Relaxed structures: ScCuSe2

In ScCuSe2, a fraction x of the Cu atoms was replaced by Ag. Every composition used one cell of 8 atoms with 2 of these sites, and the atoms and the lattice relaxed.

ScCuSe2 (C2/m), relaxed in vdW-DF (SIESTA):
{"group": "C2/m", "cell": {"a": 14.884, "b": 3.996, "c": 6.897, "beta": 117.44}, "sites": [["Cu", "4i", 0.0554, 0, 0.3866], ["Sc", "4i", 0.2398, 0.5, 0.7288], ["Se", "4i", 0.1313, 0.5, 0.2864], ["Se", "4i", 0.1345, 0, 0.8076]]}

Sc2CuAgSe4 (Cm), relaxed in PBEsol (our DFT code):
{"group": "Cm", "cell": {"a": 14.588, "b": 3.904, "c": 6.687, "beta": 117.04}, "sites": [["Ag", "2a", 0.4443, 0.5, 0.2722], ["Cu", "2a", 0.0622, 0, 0.7348], ["Sc", "2a", 0.2369, 0.5, 0.7499], ["Sc", "2a", 0.2613, 0, 0.2522], ["Se", "2a", 0.1268, 0.5, 0.9749], ["Se", "2a", 0.1379, 0, 0.4624], ["Se", "2a", 0.3611, 0, 0.999], ["Se", "2a", 0.3695, 0.5, 0.5545]]}

Sc2CuAgSe4 (Cm), relaxed in vdW-DF (SIESTA):
{"group": "Cm", "cell": {"a": 15.169, "b": 4.015, "c": 6.998, "beta": 111.3}, "sites": [["Ag", "2a", 0.4686, 0.5, 0.616], ["Cu", "2a", 0.0327, 0, 0.2708], ["Sc", "2a", 0.2451, 0.5, 0.7622], ["Sc", "2a", 0.2545, 0, 0.2729], ["Se", "2a", 0.1388, 0.5, 0.3463], ["Se", "2a", 0.1477, 0, 0.8618], ["Se", "2a", 0.3525, 0, 0.6865], ["Se", "2a", 0.3602, 0.5, 0.1836]]}

ScAgSe2 (C2/m), relaxed in vdW-DF (SIESTA):
{"group": "C2/m", "cell": {"a": 16.326, "b": 4.036, "c": 6.939, "beta": 114.97}, "sites": [["Ag", "4i", 0.0277, 0, 0.7453], ["Sc", "4i", 0.2474, 0.5, 0.7501], ["Se", "4i", 0.1474, 0.5, 0.9844], ["Se", "4i", 0.1496, 0, 0.4827]]}
